Computed properties of Ag5Ni3 (Amm2)

Ag5Ni3 was derived from Ag5Cu3 (Amm2) by replacing Cu by Ni.

How was it computed?
VASP relaxed the cell in r2SCAN, with PBE PAW potentials (Ni, Ag), a 500 eV cutoff, Gaussian smearing of 0.1 eV. A copy was also relaxed with PBEsol (Quantum ESPRESSO) and the machine-learned potential PET-OMat-S.

Computing times, on virtual CPUs of a shared Intel Xeon server
Method | k-points | One run
r2SCAN (VASP) | 12×7×7 | not given
PBEsol (Quantum ESPRESSO) | 12×7×7 | 12 min on 16 CPUs
PET-OMat-S | n/a | under 1 s on 1 CPU
One run is the wall time to compute the 8-atom cell from scratch, at fixed geometry with those k-points, plus any analysis of its bands, orbitals and charges, which differs between methods.

r2SCAN tends to overstate a metal's moments. The density of states is a broadened average over interpolated bands, and can be 20% or more from the value at the Fermi level itself. The spins were started parallel, and another order may lie lower.

Where are the atoms?
The crystal is orthorhombic (Amm2). Its primitive cell in POSCAR format:
Ag5Ni3
1.0
0 2.7822 0
2.8782 0 -7.3969
-2.8782 0 -7.3969
Ni Ag
3 5
Direct
0 0.9968 0.9968
0.5 0.1016 0.6838
0.5 0.6838 0.1016
0 0.7622 0.7622
0 0.492 0.492
0 0.2813 0.2813
0.5 0.3667 0.8874
0.5 0.8874 0.3667

What is known of its stability?
At 0 K, PET-OMat-S finds no imaginary vibration in a supercell of 32 atoms. In r2SCAN it is unstable against its elements.

What does the calculation predict?
Property | r2SCAN | PBEsol | PET-OMat-S
Formation energy (eV/atom) | 0.178 | 0.165 | 0.153
Spin moment per atom (μB) | 0.20 | 0.14 | n/a
Volume per atom (Å³) | 14.81 | 14.32 | 15.08
Bulk modulus (GPa) | n/a | n/a | 112
Density of states at E_F (states/eV per atom) | 0.59 | 0.83 | n/a

It has no band gap in r2SCAN, and the states at the Fermi level are mainly Ni d.